Relaxed structures: Sr3ZrHfTiO9

Biaxial strain was applied to Sr3ZrHfTiO9 in the (100) plane. Positive strain is tensile. Indices refer to the conventional cell of the ordered crystal (Amm2). The atoms and the rest of the lattice relaxed, so that the only stress is the imposed one.

Sr3ZrHfTiO9 (Amm2), -1.5% biaxial strain in the (100) plane, relaxed in r2SCAN (VASP):
{"group": "Amm2", "cell": {"a": 4.1, "b": 5.647, "c": 16.989}, "sites": [["Hf", "2b", 0.5, 0, 0.3311], ["O", "2a", 0, 0, 0.0089], ["O", "2a", 0, 0, 0.3256], ["O", "2a", 0, 0, 0.6671], ["O", "4e", 0.5, 0.2383, 0.5868], ["O", "4e", 0.5, 0.2403, 0.7471], ["O", "4e", 0.5, 0.2484, 0.416], ["Sr", "2a", 0, 0, 0.1668], ["Sr", "2a", 0, 0, 0.5087], ["Sr", "2a", 0, 0, 0.8239], ["Ti", "2b", 0.5, 0, 0.6668], ["Zr", "2b", 0.5, 0, 0.0012]]}

Sr3ZrHfTiO9 (Amm2), -1.5% biaxial strain in the (100) plane, relaxed in LDA (VASP):
{"group": "Amm2", "cell": {"a": 4.044, "b": 5.581, "c": 16.84}, "sites": [["Hf", "2b", 0.5, 0, 0.331], ["O", "2a", 0, 0, 0.0123], ["O", "2a", 0, 0, 0.323], ["O", "2a", 0, 0, 0.6671], ["O", "4e", 0.5, 0.2373, 0.5867], ["O", "4e", 0.5, 0.2391, 0.747], ["O", "4e", 0.5, 0.2486, 0.416], ["Sr", "2a", 0, 0, 0.1667], ["Sr", "2a", 0, 0, 0.5109], ["Sr", "2a", 0, 0, 0.8217], ["Ti", "2b", 0.5, 0, 0.6667], ["Zr", "2b", 0.5, 0, 0.0012]]}

Sr3ZrHfTiO9 (Amm2), -0.75% biaxial strain in the (100) plane, relaxed in r2SCAN (VASP):
{"group": "Amm2", "cell": {"a": 4.082, "b": 5.69, "c": 17.119}, "sites": [["Hf", "2b", 0.5, 0, 0.3313], ["O", "2a", 0, 0, 0.0101], ["O", "2a", 0, 0, 0.3248], ["O", "2a", 0, 0, 0.6672], ["O", "4e", 0.5, 0.238, 0.5868], ["O", "4e", 0.5, 0.24, 0.7472], ["O", "4e", 0.5, 0.2483, 0.416], ["Sr", "2a", 0, 0, 0.1667], ["Sr", "2a", 0, 0, 0.5097], ["Sr", "2a", 0, 0, 0.8226], ["Ti", "2b", 0.5, 0, 0.6667], ["Zr", "2b", 0.5, 0, 0.0008]]}

Sr3ZrHfTiO9 (Amm2), -0.75% biaxial strain in the (100) plane, relaxed in LDA (VASP):
{"group": "Amm2", "cell": {"a": 4.026, "b": 5.624, "c": 16.969}, "sites": [["Hf", "2b", 0.5, 0, 0.3312], ["O", "2a", 0, 0, 0.0138], ["O", "2a", 0, 0, 0.3217], ["O", "2a", 0, 0, 0.6671], ["O", "4e", 0.5, 0.2368, 0.5866], ["O", "4e", 0.5, 0.2389, 0.747], ["O", "4e", 0.5, 0.2487, 0.416], ["Sr", "2a", 0, 0, 0.1668], ["Sr", "2a", 0, 0, 0.5124], ["Sr", "2a", 0, 0, 0.8204], ["Ti", "2b", 0.5, 0, 0.6667], ["Zr", "2b", 0.5, 0, 0.0009]]}

Sr3ZrHfTiO9 (Amm2), +0.75% biaxial strain in the (100) plane, relaxed in r2SCAN (VASP):
{"group": "Amm2", "cell": {"a": 4.047, "b": 5.776, "c": 17.377}, "sites": [["Hf", "2b", 0.5, 0, 0.3317], ["O", "2a", 0, 0, 0.0127], ["O", "2a", 0, 0, 0.3231], ["O", "2a", 0, 0, 0.6672], ["O", "4e", 0.5, 0.237, 0.5867], ["O", "4e", 0.5, 0.2396, 0.7474], ["O", "4e", 0.5, 0.2482, 0.416], ["Sr", "2a", 0, 0, 0.1667], ["Sr", "2a", 0, 0, 0.5121], ["Sr", "2a", 0, 0, 0.8198], ["Ti", "2b", 0.5, 0, 0.6664], ["Zr", "2b", 0.5, 0, 0]]}

Sr3ZrHfTiO9 (Amm2), +0.75% biaxial strain in the (100) plane, relaxed in LDA (VASP):
{"group": "Amm2", "cell": {"a": 3.99, "b": 5.709, "c": 17.225}, "sites": [["Hf", "2b", 0.5, 0, 0.3318], ["O", "2a", 0, 0, 0.0164], ["O", "2a", 0, 0, 0.3193], ["O", "2a", 0, 0, 0.6671], ["O", "4e", 0.5, 0.2358, 0.5865], ["O", "4e", 0.5, 0.2381, 0.7472], ["O", "4e", 0.5, 0.2485, 0.4159], ["Sr", "2a", 0, 0, 0.1669], ["Sr", "2a", 0, 0, 0.5151], ["Sr", "2a", 0, 0, 0.8176], ["Ti", "2b", 0.5, 0, 0.6666], ["Zr", "2b", 0.5, 0, 0.0001]]}

Sr3ZrHfTiO9 (Amm2), +1.5% biaxial strain in the (100) plane, relaxed in r2SCAN (VASP):
{"group": "Amm2", "cell": {"a": 4.03, "b": 5.819, "c": 17.507}, "sites": [["Hf", "2b", 0.5, 0, 0.3319], ["O", "2a", 0, 0, 0.014], ["O", "2a", 0, 0, 0.3223], ["O", "2a", 0, 0, 0.6672], ["O", "4e", 0.5, 0.2364, 0.5867], ["O", "4e", 0.5, 0.2392, 0.7475], ["O", "4e", 0.5, 0.248, 0.4161], ["Sr", "2a", 0, 0, 0.1668], ["Sr", "2a", 0, 0, 0.5133], ["Sr", "2a", 0, 0, 0.8182], ["Ti", "2b", 0.5, 0, 0.6662], ["Zr", "2b", 0.5, 0, 0.9994]]}

Sr3ZrHfTiO9 (Amm2), +1.5% biaxial strain in the (100) plane, relaxed in LDA (VASP):
{"group": "Amm2", "cell": {"a": 3.972, "b": 5.751, "c": 17.353}, "sites": [["Hf", "2b", 0.5, 0, 0.3321], ["O", "2a", 0, 0, 0.0175], ["O", "2a", 0, 0, 0.3181], ["O", "2a", 0, 0, 0.6671], ["O", "4e", 0.5, 0.2352, 0.5864], ["O", "4e", 0.5, 0.2377, 0.7473], ["O", "4e", 0.5, 0.2485, 0.4159], ["Sr", "2a", 0, 0, 0.1669], ["Sr", "2a", 0, 0, 0.5165], ["Sr", "2a", 0, 0, 0.8162], ["Ti", "2b", 0.5, 0, 0.6665], ["Zr", "2b", 0.5, 0, 0.9996]]}

Sr3ZrHfTiO9 (Amm2), +1.5% biaxial strain in the (100) plane, other dimensions held, relaxed in r2SCAN (VASP):
{"group": "Amm2", "cell": {"a": 4.065, "b": 5.819, "c": 17.507}, "sites": [["Hf", "2b", 0.5, 0, 0.3319], ["O", "2a", 0, 0, 0.0129], ["O", "2a", 0, 0, 0.3229], ["O", "2a", 0, 0, 0.6672], ["O", "4e", 0.5, 0.2367, 0.5868], ["O", "4e", 0.5, 0.2393, 0.7475], ["O", "4e", 0.5, 0.2479, 0.4162], ["Sr", "2a", 0, 0, 0.1667], ["Sr", "2a", 0, 0, 0.513], ["Sr", "2a", 0, 0, 0.8186], ["Ti", "2b", 0.5, 0, 0.6663], ["Zr", "2b", 0.5, 0, 0.9996]]}

Sr3ZrHfTiO9 (Amm2), +1.5% biaxial strain in the (100) plane, other dimensions held, relaxed in LDA (VASP):
{"group": "Amm2", "cell": {"a": 4.008, "b": 5.751, "c": 17.353}, "sites": [["Hf", "2b", 0.5, 0, 0.332], ["O", "2a", 0, 0, 0.0165], ["O", "2a", 0, 0, 0.319], ["O", "2a", 0, 0, 0.6671], ["O", "4e", 0.5, 0.2355, 0.5865], ["O", "4e", 0.5, 0.2379, 0.7473], ["O", "4e", 0.5, 0.2484, 0.416], ["Sr", "2a", 0, 0, 0.1669], ["Sr", "2a", 0, 0, 0.5163], ["Sr", "2a", 0, 0, 0.8164], ["Ti", "2b", 0.5, 0, 0.6665], ["Zr", "2b", 0.5, 0, 0.9998]]}
